Relaxed structures: ScTiH4

In ScTiH4, one Ti atom in 4 was replaced by Zr or Nb. All runs used one cell of 24 atoms, in which the atoms and the lattice relaxed.

Zr substituting for Ti in ScTiH4 (R-3m), 1 in 4, relaxed in PBEsol (GPAW):
{"group": "R-3m", "cell": {"a": 6.492, "c": 15.89}, "sites": [["H", "6c", 0, 0, 0.1256], ["H", "6c", 0, 0, 0.37], ["H", "18h", 0, 0.5, 0.8802], ["H", "18h", 0.0136, 0.5068, 0.3717], ["Sc", "3b", 0, 0, 0.5], ["Sc", "9d", 0, 0.5, 0.5], ["Ti", "9e", 0, 0.5, 0], ["Zr", "3a", 0, 0, 0]]}

Nb substituting for Ti in ScTiH4 (R-3m), 1 in 4, relaxed in PBEsol (GPAW):
{"group": "R-3m", "cell": {"a": 6.458, "c": 15.688}, "sites": [["H", "6c", 0, 0, 0.1216], ["H", "6c", 0, 0, 0.3694], ["H", "18h", 0.0002, 0.5001, 0.8797], ["H", "18h", 0.0023, 0.5011, 0.3699], ["Nb", "3a", 0, 0, 0], ["Sc", "3b", 0, 0, 0.5], ["Sc", "9d", 0, 0.5, 0.5], ["Ti", "9e", 0, 0.5, 0]]}
